Relaxed structures: Mn4FeIr3

In Mn4FeIr3, every Fe atom was replaced by Co or Ni. Each began in the structure of Mn4FeIr3, and the atoms and the lattice relaxed within its symmetry.

Mn4FeIr3 (I4/mmm), spin-polarized, relaxed in LDA:
{"group": "I4/mmm", "cell": {"a": 4.099, "c": 11.838}, "sites": [["Fe", "2a", 0, 0, 0], ["Ir", "2b", 0, 0, 0.5], ["Ir", "4e", 0, 0, 0.2504], ["Mn", "8g", 0, 0.5, 0.1199]]}

Mn4CoIr3 (I4/mmm), spin-polarized, relaxed in LDA:
{"group": "I4/mmm", "cell": {"a": 4.127, "c": 11.802}, "sites": [["Co", "2a", 0, 0, 0], ["Ir", "2b", 0, 0, 0.5], ["Ir", "4e", 0, 0, 0.2508], ["Mn", "8g", 0, 0.5, 0.1211]]}

Mn4CoIr3 (I4/mmm), spin-polarized, relaxed in r2SCAN:
{"group": "I4/mmm", "cell": {"a": 4.222, "c": 12.029}, "sites": [["Co", "2a", 0, 0, 0], ["Ir", "2b", 0, 0, 0.5], ["Ir", "4e", 0, 0, 0.2514], ["Mn", "8g", 0, 0.5, 0.1214]]}

Mn4NiIr3 (I4/mmm), spin-polarized, relaxed in LDA:
{"group": "I4/mmm", "cell": {"a": 4.183, "c": 11.545}, "sites": [["Ir", "2b", 0, 0, 0.5], ["Ir", "4e", 0, 0, 0.251], ["Mn", "8g", 0, 0.5, 0.1215], ["Ni", "2a", 0, 0, 0]]}

Mn4NiIr3 (I4/mmm), spin-polarized, relaxed in r2SCAN:
{"group": "I4/mmm", "cell": {"a": 4.245, "c": 12.126}, "sites": [["Ir", "2b", 0, 0, 0.5], ["Ir", "4e", 0, 0, 0.251], ["Mn", "8g", 0, 0.5, 0.1232], ["Ni", "2a", 0, 0, 0]]}
